Relaxed structures: Cu3In2Sn

In Cu3In2Sn, every In atom was replaced by Al, Ga or Ag. Each began in the structure of Cu3In2Sn, and the atoms and the lattice relaxed within its symmetry.

Cu3In2Sn (Amm2), unstable to distortion according to a learned potential, relaxed in r2SCAN (VASP):
{"group": "Amm2", "cell": {"a": 4.21, "b": 4.224, "c": 12.345}, "sites": [["Cu", "2a", 0, 0, 0.9899], ["Cu", "2b", 0.5, 0, 0.4919], ["Cu", "2b", 0.5, 0, 0.882], ["In", "2a", 0, 0, 0.6507], ["In", "2b", 0.5, 0, 0.1359], ["Sn", "2a", 0, 0, 0.3496]]}

Cu3In2Sn (Amm2), unstable to distortion according to a learned potential, relaxed in PBEsol (VASP):
{"group": "Amm2", "cell": {"a": 4.173, "b": 4.194, "c": 12.172}, "sites": [["Cu", "2a", 0, 0, 0.9911], ["Cu", "2b", 0.5, 0, 0.4923], ["Cu", "2b", 0.5, 0, 0.8755], ["In", "2a", 0, 0, 0.6524], ["In", "2b", 0.5, 0, 0.1388], ["Sn", "2a", 0, 0, 0.35]]}

Cu3Al2Sn (Amm2), unstable to distortion according to a learned potential, relaxed in PBEsol (VASP):
{"group": "Amm2", "cell": {"a": 3.924, "b": 3.912, "c": 11.518}, "sites": [["Al", "2a", 0, 0, 0.3452], ["Al", "2b", 0.5, 0, 0.8472], ["Cu", "2a", 0, 0, 0.9885], ["Cu", "2b", 0.5, 0, 0.1768], ["Cu", "2b", 0.5, 0, 0.4912], ["Sn", "2a", 0, 0, 0.6511]]}

Cu3Ga2Sn (Amm2), unstable to distortion according to a learned potential, relaxed in PBEsol (VASP):
{"group": "Amm2", "cell": {"a": 3.919, "b": 3.927, "c": 11.842}, "sites": [["Cu", "2a", 0, 0, 0.0018], ["Cu", "2b", 0.5, 0, 0.5035], ["Cu", "2b", 0.5, 0, 0.8603], ["Ga", "2a", 0, 0, 0.6494], ["Ga", "2b", 0.5, 0, 0.1442], ["Sn", "2a", 0, 0, 0.3408]]}

Cu3Ag2Sn (Amm2), relaxed in PBEsol (VASP):
{"group": "Amm2", "cell": {"a": 3.941, "b": 3.964, "c": 11.435}, "sites": [["Ag", "2a", 0, 0, 0.6606], ["Ag", "2b", 0.5, 0, 0.1557], ["Cu", "2a", 0, 0, 0.9961], ["Cu", "2b", 0.5, 0, 0.4978], ["Cu", "2b", 0.5, 0, 0.8478], ["Sn", "2a", 0, 0, 0.3418]]}

Cu3Al2Sn (Amm2), held on the lattice of Cu3In2Sn, relaxed in r2SCAN (VASP):
{"group": "Amm2", "cell": {"a": 4.211, "b": 4.224, "c": 12.345}, "sites": [["Al", "2a", 0, 0, 0.6326], ["Al", "2b", 0.5, 0, 0.1239], ["Cu", "2a", 0, 0, 0.0034], ["Cu", "2b", 0.5, 0, 0.5088], ["Cu", "2b", 0.5, 0, 0.8949], ["Sn", "2a", 0, 0, 0.3364]]}

Cu3Al2Sn (Amm2), held on the lattice of Cu3In2Sn, relaxed in PBEsol (VASP):
{"group": "Amm2", "cell": {"a": 4.173, "b": 4.193, "c": 12.176}, "sites": [["Al", "2a", 0, 0, 0.636], ["Al", "2b", 0.5, 0, 0.1276], ["Cu", "2a", 0, 0, 0.0034], ["Cu", "2b", 0.5, 0, 0.5074], ["Cu", "2b", 0.5, 0, 0.8878], ["Sn", "2a", 0, 0, 0.3378]]}
